Hf3Zn (P4/mmm)

Hf3Zn was built from Hf3Pd (P4/mmm) by replacing Pd by Zn.

How was it computed?
The geometry is from r2SCAN (our DFT code, 500 eV cutoff) under symmetry constraints. Values from the hybrid HSE06 (our DFT code) follow a separate relaxation.

Computing times, on virtual CPUs of a shared AMD EPYC server
Method | k-points | One run
r2SCAN (our DFT code) | 11×11×5 | 28 s on 1 CPU
LAK (VASP) | 11×11×5 | not given
HSE06 (our DFT code) | 9×9×4 | 32 s on 4 CPUs
One run is the wall time to compute the 4-atom cell from scratch, at fixed geometry with those k-points, plus any analysis of its bands, orbitals and charges, which differs between methods.

The plasma energy is the unscreened one, from the bands' slopes on the Fermi surface, which was sampled on a fine grid of its own, and not on the k-mesh. It is not the plasmon's energy, which is shifted by transitions between bands. Among metals that have been measured, Drude fits to optical data mostly come within 10% of such values for simple and noble metals. They are up to about 40% lower for transition metals and their compounds, and lower still for strongly correlated ones. The mean over directions is a root mean square, and can be far from the value in any one direction: here the values in the basal plane and along c differ by a factor of up to 1.6. Spin-orbit coupling can matter with Hf: in tests on metals with 5d elements, it lowered the plasma energy by 5% typically and 17% at most. The resistivity is only the part that phonons cause in a perfect, ordered crystal, by the Boltzmann equation with harmonic phonons and no thermal expansion. In tests, half of 74 compounds measured 1.1 to 2 times r2SCAN's value, or 1.2 to 2.1 times PBEsol's, in part from their defects. A quarter measured more, carbides often several times as much, and a few about a third less than was computed. Spin-orbit coupling is left out, and can matter with Hf: in tests with Ta, W, Re, Ir and Pt, leaving it out put the resistivity 4 to 36% low. With a mean free path under about 3 nm a real metal's resistivity begins to saturate. That is left out, and may be why PBEsol puts titanium's and vanadium's about 25% high. Vanadium's is 60% high in r2SCAN, which makes its coupling too strong. The mean over directions is the inverse of the mean conductivity, and is near a polycrystal's value. HSE06 tends to make a metal's bands too wide and its moments too large, so a GGA is often nearer to measurement.

Where are the atoms?
{"space_group": "P4/mmm (No. 123)", "abc_angstrom": [3.181, 3.181, 7.98], "angles": [90, 90, 90], "sites": [["Zn", "1b", 0, 0, 0.5], ["Hf", "1a", 0, 0, 0], ["Hf", "2h", 0.5, 0.5, 0.2728]]}

What is known of its stability?
At 0 K, r2SCAN finds no imaginary vibration in a supercell of 128 atoms.

What does the calculation predict?
Formation energy (eV/atom): r2SCAN gives −0.116, HSE06 gives −0.093
Volume per atom (Å³): r2SCAN gives 20.19, HSE06 gives 20.62
Resistivity from phonons at 300 K (mean over directions), in μΩ cm: r2SCAN gives 42.8
Drude plasma energy (mean over directions), in eV: r2SCAN gives 4.13

It has no band gap in r2SCAN, and the states at the Fermi level are mainly Hf d. It has none in HSE06 either.